Crystal record: Nb2TaMo3 (P2/m)

This crystal was derived from Ti2TaMo3 (P2/m; itself made from Ti by substitution) by replacing Ti by Nb.

The geometry is from r2SCAN (our DFT code, 500 eV cutoff) under symmetry constraints. Values from PBEsol (our DFT code) follow a separate relaxation.

Computing times, on virtual CPUs of a shared AMD EPYC server
Method | k-points | One run
r2SCAN (our DFT code) | 12×8×5 | 70 s on 1 CPU
PBEsol (our DFT code) | 12×8×5 | 43 s on 1 CPU
LAK (VASP) | 12×8×5 | not given
MS-PBEl (VASP) | 12×8×5 | not given
HSE06 (our DFT code) | 10×7×4 | 45 s on 4 CPUs
One run is the wall time to compute the 6-atom cell from scratch, at fixed geometry with those k-points, plus any analysis of its bands, orbitals and charges, which differs between methods.

The plasma energy is the unscreened one, from the bands' slopes on the Fermi surface, which was sampled on a fine grid of its own, and not on the k-mesh. It is not the plasmon's energy, which is shifted by transitions between bands. Among metals that have been measured, Drude fits to optical data mostly come within 10% of such values for simple and noble metals. They are up to about 40% lower for transition metals and their compounds, and lower still for strongly correlated ones. The mean over directions is a root mean square. Spin-orbit coupling can matter with Ta: in tests on metals with 5d elements, it lowered the plasma energy by 5% typically and 17% at most. The resistivity is only the part that phonons cause in a perfect, ordered crystal, by the Boltzmann equation with harmonic phonons and no thermal expansion. In tests, half of 74 compounds measured 1.1 to 2 times r2SCAN's value, or 1.2 to 2.1 times PBEsol's, in part from their defects. A quarter measured more, carbides often several times as much, and a few about a third less than was computed. Spin-orbit coupling is left out, and can matter with Ta: in tests with Ta, W, Re, Ir and Pt, leaving it out put the resistivity 4 to 36% low. The mean over directions is the inverse of the mean conductivity, and is near a polycrystal's value.

The crystal is monoclinic (P2/m). Its primitive cell in POSCAR format:
Nb2TaMo3
1.0
2.8137 0 0.021
0 4.4811 0
0.0591 0 7.9347
Nb Mo Ta
2 3 1
Direct
0.6646 0.5 0.1667
0.3354 0.5 0.8333
0.6627 0 0.6664
0.3373 0 0.3336
0 0 0
0 0.5 0.5

At 0 K, r2SCAN finds no imaginary vibration in a supercell of 180 atoms.

Formation energy (eV/atom): r2SCAN gives −0.090, PBEsol gives −0.090
Volume per atom (Å³): r2SCAN gives 16.67, PBEsol gives 16.31
Resistivity from phonons at 300 K (mean over directions), in μΩ cm: r2SCAN gives 6.48, PBEsol gives 5.70
Drude plasma energy (mean over directions), in eV: r2SCAN gives 7.42, PBEsol gives 7.60

It has no band gap in r2SCAN, and the states at the Fermi level are mainly Mo d and Nb d. It has none in HSE06 either.